Monoclinic InGaAl2AsP2Sb from first principles

This crystal was derived from In2Al2P3Sb (Amm2; itself made from InP by substitution) by replacing 33.3% of the P by As in an ordered pattern, then making a 1 + 1 superlattice of In and Ga (001) planes (on the ordered crystal's own axes).

How was it computed?
The geometry is from PBEsol (VASP, 450 eV cutoff) under symmetry constraints. Single-point runs followed with the hybrid HSE06 (PySCF). Values from the machine-learned potential PET-MAD-S 1.6 follow a separate relaxation.

Computing times, on virtual CPUs of a shared server
Method | k-points | One run
PBEsol (VASP) | 7×4×4 | not given
r2SCAN (GPAW) | 7×4×4 | 4.5 min on 4 CPUs
HSE06 (PySCF) | 4×2×2 | not given
PET-MAD-S 1.6 | n/a | under 1 s on 1 CPU
One run is the wall time to compute the 8-atom cell from scratch, at fixed geometry with those k-points, plus any analysis of its bands, orbitals and charges, which differs between methods.

The formation energy's elemental references include orthorhombic P.

Where are the atoms?
The crystal is monoclinic (Pm). Its primitive cell in POSCAR format:
InGaAl2AsP2Sb
1.0
0 -4.0898 0
-7.0633 0 0.0158
-2.3585 0 -6.7064
Al As P Ga In Sb
2 1 2 1 1 1
Direct
0.5 0.5062 0.5224
0.5 0.0022 0.9892
0.5 0.8658 0.3584
0 0.8709 0.8882
0.5 0.3762 0.8776
0 0.5081 0.9826
0 0.9828 0.5113
0 0.388 0.3703

What does the calculation predict?
Property | PBEsol | HSE06 | PET-MAD-S 1.6
Band gap (eV) | 0.04 | 0.67 | n/a
Formation energy (eV/atom) | −0.249 | n/a | −0.397
Volume per atom (Å³) | 24.24 | n/a | 24.45
Bulk modulus (GPa) | n/a | n/a | 63

The PBEsol gap is so narrow that the bands may be crossed or inverted. G0W0@PBEsol in the program VASP has no result, as it needs a gap in the underlying bands, and they have none. The tight-binding model GFN1-xTB has no result, as it failed a test of convergence.

What is known of its stability?
At 0 K, PET-MAD-S 1.6 finds no imaginary vibration in a supercell of 16 atoms.